Relaxed structures: HfN

One point defect at a time was put into HfN: Hf vacancy; O interstitial; H interstitial. The perfect cell has 36 atoms. Its lattice was held, and the atoms relaxed.

A neutral O interstitial in HfN (P63/mmc), 36-atom cell, relaxed in r2SCAN (VASP):
{"group": "R3m", "cell": {"a": 9.402, "c": 16.231}, "sites": [["Hf", "3a", 0, 0, 0.0245], ["Hf", "3a", 0, 0, 0.3609], ["Hf", "3a", 0, 0, 0.6937], ["Hf", "9b", 0.1017, 0.5509, 0.5273], ["Hf", "9b", 0.1105, 0.2211, 0.5271], ["Hf", "9b", 0.111, 0.5555, 0.8603], ["Hf", "18c", 0.0003, 0.3352, 0.0289], ["N", "9b", 0.2058, 0.4117, 0.6164], ["N", "9b", 0.2172, 0.1086, 0.1097], ["N", "9b", 0.2214, 0.1107, 0.444], ["N", "9b", 0.2221, 0.1111, 0.2777], ["N", "9b", 0.2221, 0.1111, 0.7779], ["N", "9b", 0.2221, 0.1111, 0.6114], ["O", "3a", 0, 0, 0.8946]]}

A neutral H interstitial in HfN (P63/mmc), 36-atom cell, relaxed in r2SCAN (VASP):
{"group": "R3m", "cell": {"a": 9.402, "c": 16.231}, "sites": [["H", "3a", 0, 0, 0.8619], ["Hf", "3a", 0, 0, 0.0322], ["Hf", "3a", 0, 0, 0.3619], ["Hf", "3a", 0, 0, 0.6925], ["Hf", "9b", 0.1106, 0.5553, 0.5289], ["Hf", "9b", 0.1107, 0.2214, 0.5291], ["Hf", "9b", 0.1111, 0.2221, 0.1955], ["Hf", "18c", 0.0003, 0.3335, 0.0289], ["N", "9b", 0.221, 0.442, 0.4446], ["N", "9b", 0.2212, 0.4424, 0.7791], ["N", "9b", 0.2213, 0.4426, 0.6132], ["N", "9b", 0.2215, 0.4431, 0.2785], ["N", "9b", 0.2216, 0.1108, 0.4456], ["N", "9b", 0.2221, 0.4442, 0.9458]]}

A neutral H interstitial in HfN (P63/mmc), 36-atom cell, relaxed in PBEsol (VASP):
{"group": "R3m", "cell": {"a": 9.359, "c": 16.137}, "sites": [["H", "3a", 0, 0, 0.5286], ["Hf", "3a", 0, 0, 0.0287], ["Hf", "3a", 0, 0, 0.3596], ["Hf", "3a", 0, 0, 0.6984], ["Hf", "9b", 0.1101, 0.555, 0.1955], ["Hf", "9b", 0.1108, 0.2216, 0.1958], ["Hf", "9b", 0.1111, 0.2221, 0.8622], ["Hf", "18c", 0, 0.3331, 0.0289], ["N", "9b", 0.2211, 0.4422, 0.1114], ["N", "9b", 0.2214, 0.4427, 0.2798], ["N", "9b", 0.2215, 0.443, 0.4457], ["N", "9b", 0.2216, 0.4433, 0.9452], ["N", "9b", 0.2218, 0.1109, 0.1123], ["N", "9b", 0.2222, 0.4444, 0.6125]]}
